Relaxed structures: Cd5HgS6

In Cd5HgS6, one S atom in 12 (next to 4 Cd) was replaced by N, Cl or Bi. All runs used one cell of 24 atoms, in which the atoms and the lattice relaxed.

Cd5HgS6 (P2), relaxed in r2SCAN (VASP):
{"group": "P2", "cell": {"a": 5.897, "b": 5.897, "c": 9.318, "beta": 108.45}, "sites": [["Cd", "1c", 0.5, 0.4999, 0], ["Cd", "2e", 0.1671, 0.5, 0.334], ["Cd", "2e", 0.3331, 0, 0.6662], ["Hg", "1a", 0, 0.9999, 0], ["S", "1b", 0, 0.7502, 0.5], ["S", "1d", 0.5, 0.2497, 0.5], ["S", "2e", 0.1677, 0.2519, 0.8319], ["S", "2e", 0.3359, 0.7481, 0.1681]]}

Cd5HgS6 (P2), relaxed in PBEsol (VASP):
{"group": "P2", "cell": {"a": 5.847, "b": 5.848, "c": 9.237, "beta": 108.45}, "sites": [["Cd", "1c", 0.5, 0.5, 0], ["Cd", "2e", 0.167, 0.5, 0.334], ["Cd", "2e", 0.3331, 0, 0.6662], ["Hg", "1a", 0, 0, 0], ["S", "1b", 0, 0.7502, 0.5], ["S", "1d", 0.5, 0.2498, 0.5], ["S", "2e", 0.1676, 0.2518, 0.8319], ["S", "2e", 0.3357, 0.7482, 0.1681]]}

Cd5HgS6 (started in P2), relaxed in SG4 (VASP):
{"group": "C222", "cell": {"a": 5.844, "b": 17.518, "c": 5.843}, "sites": [["Cd", "2c", 0, 0.5, 0.5], ["Cd", "4g", 0, 0.3331, 0], ["Cd", "4h", 0, 0.167, 0.5], ["Hg", "2a", 0, 0, 0], ["S", "4k", 0.25, 0.25, 0.7502], ["S", "8l", 0.2485, 0.416, 0.2516]]}

N substituting for S (next to 4 Cd) in Cd5HgS6 (P2), 1 in 12, relaxed in r2SCAN (VASP):
24
Lattice="5.8028 -0.0088 5.8012 -5.8028 0.0088 5.8012 2.9146 -8.7824 0" pbc="T T T"
N 1.457 -4.391 1.456
Cd 2.727 -5.646 2.718
Cd 0.187 -3.137 2.718
Cd 5.788 -8.73 2.92
Cd -2.873 -0.052 2.92
S 1.472 -7.262 4.297
S 1.443 -1.52 4.297
S 4.364 -4.463 4.352
S -1.449 -4.319 4.352
Cd -0.013 -5.837 5.774
Cd 2.928 -2.945 5.774
Hg 0 0 5.763
Cd 5.986 -5.661 6.001
Cd -3.071 -3.121 6.001
S 4.425 -7.317 7.248
S -1.511 -1.465 7.248
S -1.485 -7.244 7.276
S 1.457 -4.391 7.255
S 4.399 -1.539 7.276
Cd 2.946 -5.856 8.708
Cd -0.031 -2.926 8.708
S 1.432 -7.25 10.193
S 1.483 -1.533 10.193
Hg 0 0 11.582

N substituting for S (next to 4 Cd) in Cd5HgS6 (P2), 1 in 12, relaxed in PBEsol (VASP):
24
Lattice="5.753 -0.0098 5.7543 -5.753 0.0098 5.7543 2.8912 -8.7023 0" pbc="T T T"
N 1.446 -4.351 1.443
Cd 2.706 -5.594 2.697
Cd 0.186 -3.109 2.697
Cd 5.742 -8.655 2.896
Cd -2.851 -0.048 2.896
S 1.463 -7.197 4.263
S 4.327 -4.427 4.318
S -1.436 -4.275 4.318
S 1.428 -1.506 4.263
Cd -0.013 -5.785 5.726
Cd 2.905 -2.917 5.726
Hg 0 0 5.721
Cd 5.936 -5.61 5.949
Cd -3.044 -3.092 5.949
S -1.47 -7.178 7.219
S 4.388 -7.249 7.186
S 1.446 -4.351 7.195
S -1.497 -1.453 7.186
S 4.362 -1.524 7.219
Cd 2.923 -5.802 8.639
Cd -0.032 -2.9 8.639
S 1.421 -7.185 10.111
S 1.47 -1.518 10.111
Hg 0 0 11.491

Cl substituting for S (next to 4 Cd) in Cd5HgS6 (P2), 1 in 12, relaxed in r2SCAN (VASP):
24
Lattice="5.9464 -0.0038 5.9497 -5.9464 0.0038 5.9497 2.979 -8.9104 0" pbc="T T T"
Hg 0 0 0.007
Cl 1.489 -4.455 1.481
Cd 3.088 -6.06 3.102
Cd -0.109 -2.85 3.102
S 1.451 -7.417 4.443
S 1.527 -1.494 4.443
S -1.482 -4.484 4.47
S 4.461 -4.426 4.47
Cd 5.832 -6.067 5.83
Cd -2.853 -2.844 5.83
Cd 0.025 -5.939 5.96
Cd 2.954 -2.971 5.96
Hg 0 0 5.969
S -1.463 -7.398 7.441
S 1.489 -4.455 7.427
S 4.442 -1.513 7.441
S 4.481 -7.396 7.478
S -1.502 -1.515 7.478
Cd 0.014 -8.897 8.91
Cd 2.959 -5.922 8.907
Cd 0.02 -2.989 8.907
Cd 2.965 -0.013 8.91
S 1.494 -7.404 10.388
S 1.485 -1.506 10.388

Cl substituting for S (next to 4 Cd) in Cd5HgS6 (P2), 1 in 12, relaxed in PBEsol (VASP):
24
Lattice="5.8932 -0.0032 5.8948 -5.8932 0.0032 5.8948 2.9515 -8.8324 0" pbc="T T T"
Hg 0 0 0.008
Cl 1.476 -4.416 1.468
Cd 3.057 -6.003 3.071
Cd -0.105 -2.829 3.071
S 1.441 -7.357 4.407
S -1.468 -4.45 4.427
S 4.42 -4.382 4.427
S 1.51 -1.475 4.407
Cd 5.778 -6.009 5.778
Cd -2.826 -2.823 5.778
Cd 0.026 -5.887 5.907
Cd 2.926 -2.945 5.907
Hg 0 0 5.909
S -1.453 -7.338 7.368
S 4.433 -7.341 7.405
S 1.476 -4.416 7.361
S -1.482 -1.491 7.405
S 4.405 -1.495 7.368
Cd 0.011 -8.818 8.828
Cd 2.931 -5.875 8.825
Cd 0.021 -2.958 8.825
Cd 2.941 -0.015 8.828
S 1.482 -7.345 10.297
S 1.469 -1.487 10.297

Cl substituting for S (next to 4 Cd) in Cd5HgS6 (P2), 1 in 12, relaxed in SG4 (VASP):
24
Lattice="5.8902 -0.0036 5.8928 -5.8902 0.0036 5.8928 2.9505 -8.8305 0" pbc="T T T"
Hg 0 0 0.008
Cl 1.475 -4.415 1.469
Cd 3.058 -6.009 3.074
Cd -0.107 -2.822 3.074
S 1.439 -7.36 4.407
S -1.466 -4.449 4.425
S 4.416 -4.381 4.425
S 1.511 -1.47 4.407
Cd 5.771 -6.014 5.772
Cd -2.82 -2.817 5.772
Cd 0.027 -5.887 5.905
Cd 2.924 -2.944 5.905
Hg 0 0 5.907
S -1.452 -7.336 7.364
S 4.43 -7.341 7.403
S 1.475 -4.415 7.358
S -1.48 -1.49 7.403
S 4.403 -1.494 7.364
Cd 0.013 -8.811 8.825
Cd 2.931 -5.871 8.821
Cd 0.02 -2.959 8.821
Cd 2.937 -0.019 8.825
S 1.485 -7.342 10.293
S 1.465 -1.488 10.293

Bi substituting for S (next to 4 Cd) in Cd5HgS6 (P2), 1 in 12, spin-polarized, relaxed in r2SCAN (VASP):
24
Lattice="5.8911 -0.0096 5.9099 -5.8911 0.0096 5.9099 2.9599 -9.1183 0" pbc="T T T"
Hg 0 0 0.006
Bi 1.48 -4.559 1.509
Cd 3.046 -6.307 3.06
Cd -0.086 -2.811 3.06
S 4.413 -4.588 4.433
S -1.453 -4.531 4.433
S 1.464 -7.66 4.523
S 1.495 -1.459 4.523
Cd 5.863 -6.254 5.738
Cd -2.903 -2.864 5.738
Cd 0.006 -6.064 5.912
Cd 2.954 -3.055 5.912
Hg 0 0 6.064
S -1.377 -7.667 7.388
S 4.41 -7.526 7.401
S 1.48 -4.559 7.379
S -1.45 -1.593 7.401
S 4.337 -1.451 7.388
Cd 5.879 -9.016 8.839
Cd -2.919 -0.103 8.839
Cd 2.952 -6.023 8.871
Cd 0.008 -3.095 8.871
S 1.515 -7.661 10.228
S 1.445 -1.457 10.228

Bi substituting for S (next to 4 Cd) in Cd5HgS6 (P2), 1 in 12, spin-polarized, relaxed in PBEsol (VASP):
24
Lattice="5.8312 -0.0123 5.8546 -5.8312 0.0123 5.8546 2.934 -9.064 0" pbc="T T T"
Hg 0 0 0.005
Bi 1.467 -4.532 1.495
Cd 3.028 -6.273 3.035
Cd -0.094 -2.791 3.035
S 4.371 -4.559 4.394
S -1.437 -4.506 4.394
S 1.451 -7.608 4.479
S 1.483 -1.456 4.479
Cd 5.796 -6.227 5.682
Cd -2.862 -2.837 5.682
Cd 0.01 -6.024 5.861
Cd 2.924 -3.04 5.861
Hg 0 0 5.983
S -1.359 -7.619 7.319
S 4.362 -7.483 7.334
S 1.467 -4.532 7.314
S -1.428 -1.581 7.334
S 4.293 -1.445 7.319
Cd 5.822 -8.962 8.753
Cd 2.921 -5.99 8.79
Cd 0.013 -3.074 8.79
Cd -2.888 -0.102 8.753
S 1.502 -7.617 10.138
S 1.432 -1.447 10.138
